W3Mo2Si10 (Fmmm)

The starting structure is that of WSi2 (I4/mmm), with 2/5 of the W replaced by Mo in one ordered arrangement.

We optimised the atoms and lattice with plane-wave PBE in VASP, keeping the symmetry. For comparison we relaxed it with the machine-learned potential MACE-MPA-0.

Computing times, on virtual CPUs of a shared server
Method | k-points | One run
PBE (VASP) | 8×8×8 | 3.9 min on 4 CPUs
MACE-MPA-0 | n/a | under 1 s on 1 CPU
One run is the wall time to compute the 15-atom cell from scratch, at fixed geometry with those k-points, plus any analysis of its bands, orbitals and charges, which differs between methods.

The density of states is a broadened average over interpolated bands, and can be 20% or more from the value at the Fermi level itself.

The crystal is orthorhombic (Fmmm). Its primitive cell in extended XYZ format, in Å:
15
Lattice="2.2807 3.9346 0 -2.2807 3.9346 0 2.2807 0 11.4024" pbc="T T T"
Si 2.281 5.235 4.557
Si 2.281 2.634 4.557
Si 0 5.235 2.279
Si 0 2.635 2.279
Si 0 1.298 0
Si 0 6.571 0
Si 2.281 5.235 9.124
Si 2.281 2.635 9.124
Si 0 5.235 6.845
Si 0 2.634 6.845
Mo 2.281 3.935 2.281
Mo 0 3.935 9.122
W 0 3.935 4.556
W 0 3.935 0
W 2.281 3.935 6.846

Property | PBE | MACE-MPA-0
Formation energy (eV/atom) | −0.400 | −0.422
Volume per atom (Å³) | 13.64 | 13.53
Bulk modulus (GPa) | n/a | 283
Density of states within 0.4 eV of E_F (states/eV per atom) | 0.13 | n/a

It has no band gap in PBE, and the states at the Fermi level are mainly W d and Mo d.

At 0 K, MACE-MPA-0 finds no imaginary vibration in a supercell of 60 atoms.